Relaxed structures: CaCu4In

A uniaxial stress strained CaCu4In along [001]. Positive strain is tensile. The atoms and the rest of the lattice relaxed, so that the only stress is the imposed one.

CaCu4In (F-43m), relaxed in HSE03 (our DFT code):
{"group": "F-43m", "cell": {"a": 7.289}, "sites": [["Ca", "4a", 0, 0, 0], ["Cu", "16e", 0.1241, 0.1241, 0.6241], ["In", "4c", 0.25, 0.25, 0.25]]}

CaCu4In (F-43m), relaxed in BLYP (SIESTA):
{"group": "F-43m", "cell": {"a": 7.396}, "sites": [["Ca", "4a", 0, 0, 0], ["Cu", "16e", 0.1247, 0.1247, 0.3753], ["In", "4d", 0.25, 0.25, 0.75]]}

CaCu4In (F-43m), -1.5% uniaxial strain along [001], relaxed in r2SCAN (our DFT code):
{"group": "I-4m2", "cell": {"a": 5.108, "c": 7.078}, "sites": [["Ca", "2a", 0, 0, 0], ["Cu", "8i", 0, 0.2496, 0.6232], ["In", "2c", 0, 0.5, 0.25]]}

CaCu4In (F-43m), -1.5% uniaxial strain along [001], relaxed in PBEsol (our DFT code):
{"group": "I-4m2", "cell": {"a": 5.072, "c": 7.029}, "sites": [["Ca", "2a", 0, 0, 0], ["Cu", "8i", 0, 0.2497, 0.3767], ["In", "2d", 0, 0.5, 0.75]]}

CaCu4In (F-43m), -1.5% uniaxial strain along [001], relaxed in HSE06 (our DFT code):
{"group": "I-4m2", "cell": {"a": 5.177, "c": 7.173}, "sites": [["Ca", "2a", 0, 0, 0], ["Cu", "8i", 0, 0.2494, 0.3771], ["In", "2d", 0, 0.5, 0.75]]}

CaCu4In (F-43m), -1.5% uniaxial strain along [001], relaxed in HSE03 (our DFT code):
{"group": "I-4m2", "cell": {"a": 5.182, "c": 7.18}, "sites": [["Ca", "2a", 0, 0, 0], ["Cu", "8i", 0, 0.2494, 0.623], ["In", "2c", 0, 0.5, 0.25]]}

CaCu4In (F-43m), -0.75% uniaxial strain along [001], relaxed in r2SCAN (our DFT code):
{"group": "I-4m2", "cell": {"a": 5.094, "c": 7.132}, "sites": [["Ca", "2a", 0, 0, 0], ["Cu", "8i", 0, 0.249, 0.3763], ["In", "2d", 0, 0.5, 0.75]]}

CaCu4In (F-43m), -0.75% uniaxial strain along [001], relaxed in PBEsol (our DFT code):
{"group": "I-4m2", "cell": {"a": 5.059, "c": 7.083}, "sites": [["Ca", "2a", 0, 0, 0], ["Cu", "8i", 0, 0.2491, 0.3762], ["In", "2d", 0, 0.5, 0.75]]}

CaCu4In (F-43m), -0.75% uniaxial strain along [001], relaxed in HSE06 (our DFT code):
{"group": "I-4m2", "cell": {"a": 5.163, "c": 7.228}, "sites": [["Ca", "2a", 0, 0, 0], ["Cu", "8i", 0, 0.2487, 0.6235], ["In", "2c", 0, 0.5, 0.25]]}

CaCu4In (F-43m), -0.75% uniaxial strain along [001], relaxed in HSE03 (our DFT code):
{"group": "I-4m2", "cell": {"a": 5.167, "c": 7.234}, "sites": [["Ca", "2a", 0, 0, 0], ["Cu", "8i", 0, 0.2489, 0.6236], ["In", "2c", 0, 0.5, 0.25]]}

CaCu4In (F-43m), +0.75% uniaxial strain along [001], relaxed in r2SCAN (our DFT code):
{"group": "I-4m2", "cell": {"a": 5.069, "c": 7.24}, "sites": [["Ca", "2a", 0, 0, 0], ["Cu", "8i", 0, 0.248, 0.3752], ["In", "2d", 0, 0.5, 0.75]]}

CaCu4In (F-43m), +0.75% uniaxial strain along [001], relaxed in PBEsol (our DFT code):
{"group": "I-4m2", "cell": {"a": 5.034, "c": 7.19}, "sites": [["Ca", "2a", 0, 0, 0], ["Cu", "8i", 0, 0.2482, 0.3752], ["In", "2d", 0, 0.5, 0.75]]}

CaCu4In (F-43m), +0.75% uniaxial strain along [001], relaxed in HSE06 (our DFT code):
{"group": "I-4m2", "cell": {"a": 5.138, "c": 7.337}, "sites": [["Ca", "2a", 0, 0, 0], ["Cu", "8i", 0, 0.2476, 0.3754], ["In", "2d", 0, 0.5, 0.75]]}

CaCu4In (F-43m), +0.75% uniaxial strain along [001], relaxed in HSE03 (our DFT code):
{"group": "I-4m2", "cell": {"a": 5.142, "c": 7.344}, "sites": [["Ca", "2a", 0, 0, 0], ["Cu", "8i", 0, 0.2477, 0.3753], ["In", "2d", 0, 0.5, 0.75]]}

CaCu4In (F-43m), +1.5% uniaxial strain along [001], relaxed in r2SCAN (our DFT code):
{"group": "I-4m2", "cell": {"a": 5.057, "c": 7.294}, "sites": [["Ca", "2a", 0, 0, 0], ["Cu", "8i", 0, 0.2475, 0.3747], ["In", "2d", 0, 0.5, 0.75]]}

CaCu4In (F-43m), +1.5% uniaxial strain along [001], relaxed in PBEsol (our DFT code):
{"group": "I-4m2", "cell": {"a": 5.022, "c": 7.243}, "sites": [["Ca", "2a", 0, 0, 0], ["Cu", "8i", 0, 0.2477, 0.3747], ["In", "2d", 0, 0.5, 0.75]]}

CaCu4In (F-43m), +1.5% uniaxial strain along [001], relaxed in HSE06 (our DFT code):
{"group": "I-4m2", "cell": {"a": 5.127, "c": 7.391}, "sites": [["Ca", "2a", 0, 0, 0], ["Cu", "8i", 0, 0.2471, 0.3748], ["In", "2d", 0, 0.5, 0.75]]}

CaCu4In (F-43m), +1.5% uniaxial strain along [001], relaxed in HSE03 (our DFT code):
{"group": "I-4m2", "cell": {"a": 5.13, "c": 7.398}, "sites": [["Ca", "2a", 0, 0, 0], ["Cu", "8i", 0, 0.2472, 0.3747], ["In", "2d", 0, 0.5, 0.75]]}

CaCu4In (F-43m), +1.5% uniaxial strain along [001], relaxed in BLYP (SIESTA):
{"group": "I-4m2", "cell": {"a": 5.204, "c": 7.507}, "sites": [["Ca", "2a", 0, 0, 0], ["Cu", "8i", 0, 0.2485, 0.3743], ["In", "2d", 0, 0.5, 0.75]]}

CaCu4In (F-43m), +1.5% uniaxial strain along [001], other dimensions held, relaxed in r2SCAN (our DFT code):
{"group": "I-4m2", "cell": {"a": 5.081, "c": 7.294}, "sites": [["Ca", "2a", 0, 0, 0], ["Cu", "8i", 0, 0.2477, 0.375], ["In", "2d", 0, 0.5, 0.75]]}

CaCu4In (F-43m), +1.5% uniaxial strain along [001], other dimensions held, relaxed in PBEsol (our DFT code):
{"group": "I-4m2", "cell": {"a": 5.046, "c": 7.243}, "sites": [["Ca", "2a", 0, 0, 0], ["Cu", "8i", 0, 0.2479, 0.375], ["In", "2d", 0, 0.5, 0.75]]}

CaCu4In (F-43m), +1.5% uniaxial strain along [001], other dimensions held, relaxed in HSE06 (our DFT code):
{"group": "I-4m2", "cell": {"a": 5.149, "c": 7.391}, "sites": [["Ca", "2a", 0, 0, 0], ["Cu", "8i", 0, 0.2472, 0.3751], ["In", "2d", 0, 0.5, 0.75]]}

CaCu4In (F-43m), +1.5% uniaxial strain along [001], other dimensions held, relaxed in HSE03 (our DFT code):
{"group": "I-4m2", "cell": {"a": 5.154, "c": 7.398}, "sites": [["Ca", "2a", 0, 0, 0], ["Cu", "8i", 0, 0.2474, 0.375], ["In", "2d", 0, 0.5, 0.75]]}
